GdZn2SiGe (P4/mmm)

This crystal was derived from GdCu2Ge2 (I4/mmm) by replacing Cu by Zn, then making a 1 + 1 superlattice of Ge and Si (100) planes.

We optimised the atoms and lattice with plane-wave PBEsol in VASP, keeping the symmetry. We then ran r2SCAN (VASP) on the result. For comparison we relaxed it with the machine-learned potential MACE-MPA-0.

Computing times, on virtual CPUs of a shared Intel Xeon server
Method | k-points | One run
PBEsol (VASP) | 9×9×3 | 9.1 min on 16 CPUs
r2SCAN (VASP) | 9×9×3 | 51 min on 8 CPUs
MACE-MPA-0 | n/a | under 1 s on 1 CPU
One run is the wall time to compute the 10-atom cell from scratch, at fixed geometry with those k-points, plus any analysis of its bands, orbitals and charges, which differs between methods.

PBEsol: Without U the 4f levels lie too near the Fermi level. r2SCAN: Without U the 4f levels lie too near the Fermi level. The density of states is a broadened average over interpolated bands, and can be 20% or more from the value at the Fermi level itself. The spins were started parallel, and another order may lie lower.

data_GdZn2SiGe
_symmetry_space_group_name_H-M 'P4/mmm'
_symmetry_Int_Tables_number 123
_cell_length_a 4.009
_cell_length_b 4.009
_cell_length_c 11.006
_cell_angle_alpha 90
_cell_angle_beta 90
_cell_angle_gamma 90
loop_
_atom_site_label
_atom_site_fract_x
_atom_site_fract_y
_atom_site_fract_z
Zn1 0 0.5 0.2599
Si1 0 0 0.3935
Ge1 0.5 0.5 0.116
Gd1 0 0 0
Gd2 0.5 0.5 0.5

Formation energy (eV/atom): PBEsol gives −0.424, MACE-MPA-0 gives −0.383
Spin moment per atom (μB): PBEsol gives 1.39, r2SCAN gives 1.44
Volume per atom (Å³): PBEsol gives 17.69, MACE-MPA-0 gives 18.35
Bulk modulus (GPa): MACE-MPA-0 gives 77
Density of states within 0.4 eV of E_F (states/eV per atom): PBEsol gives 0.60, r2SCAN gives 0.32

It has no band gap in PBEsol.

At 0 K, MACE-MPA-0 finds no imaginary vibration in a supercell of 40 atoms.